Computed properties of Sc2FeCuCo4C2 (I4/mmm)

This crystal was modelled from ScFeCo2C (P4/mmm) by replacing 50% of the Fe by Cu in an ordered pattern.

Structure relaxed by PBEsol in a DFT program. Relaxed separately: the hybrid HSE06, the machine-learned potential SevenNet-l3i5 and r2SCAN.

Computing times, on virtual CPUs of a shared AMD EPYC server
Method | k-points | One run
PBEsol | 7×7×7 | 27 s on 1 CPU
r2SCAN | 7×7×7 | 27 s on 1 CPU
HSE06 | 7×7×7 | 38 s on 6 CPUs
SevenNet-l3i5 | n/a | under 1 s on 1 CPU
One run is the wall time to compute the 10-atom cell from scratch, at fixed geometry with those k-points, plus any analysis of its bands, orbitals and charges, which differs between methods.

The properties listed below are for a state with no moment on Co or Fe. The formation energy's elemental references include diamond-cubic C. HSE06 tends to make a metal's bands too wide and its moments too large, so a GGA is often nearer to measurement. The density of states is a broadened average over interpolated bands, and can be 20% or more from the value at the Fermi level itself.

data_Sc2FeCuCo4C2
_symmetry_space_group_name_H-M 'I4/mmm'
_symmetry_Int_Tables_number 139
_cell_length_a 5.319
_cell_length_b 5.319
_cell_length_c 7.692
_cell_angle_alpha 90
_cell_angle_beta 90
_cell_angle_gamma 90
loop_
_atom_site_label
_atom_site_fract_x
_atom_site_fract_y
_atom_site_fract_z
C1 0 0 0.2548
Sc1 0 0.5 0
Cu1 0 0 0
Fe1 0 0 0.5
Co1 0.25 0.25 0.25

Property | PBEsol | HSE06 | SevenNet-l3i5 | r2SCAN
Formation energy (eV/atom) | −0.246 | 0.151 | −0.268 | −0.068
Volume per atom (Å³) | 10.88 | 10.92 | 11.33 | 11.04
Bulk modulus (GPa) | 222 | 222 | 157 | 216
Density of states within 0.4 eV of E_F (states/eV per atom) | 0.62 | 0.33 | n/a | 0.58
Shear modulus (GPa) | 98 | 101 | 65 | 97
Debye temperature from elasticity (K) | 555 | 563 | 455 | 553

It has no band gap in PBEsol, and the states at the Fermi level are mainly Co d. It has none in HSE06 either.

At 0 K, PBEsol finds no imaginary vibration at the zone centre, though SevenNet-l3i5 finds it unstable, with imaginary vibration at the zone centre (down to 118i cm⁻¹).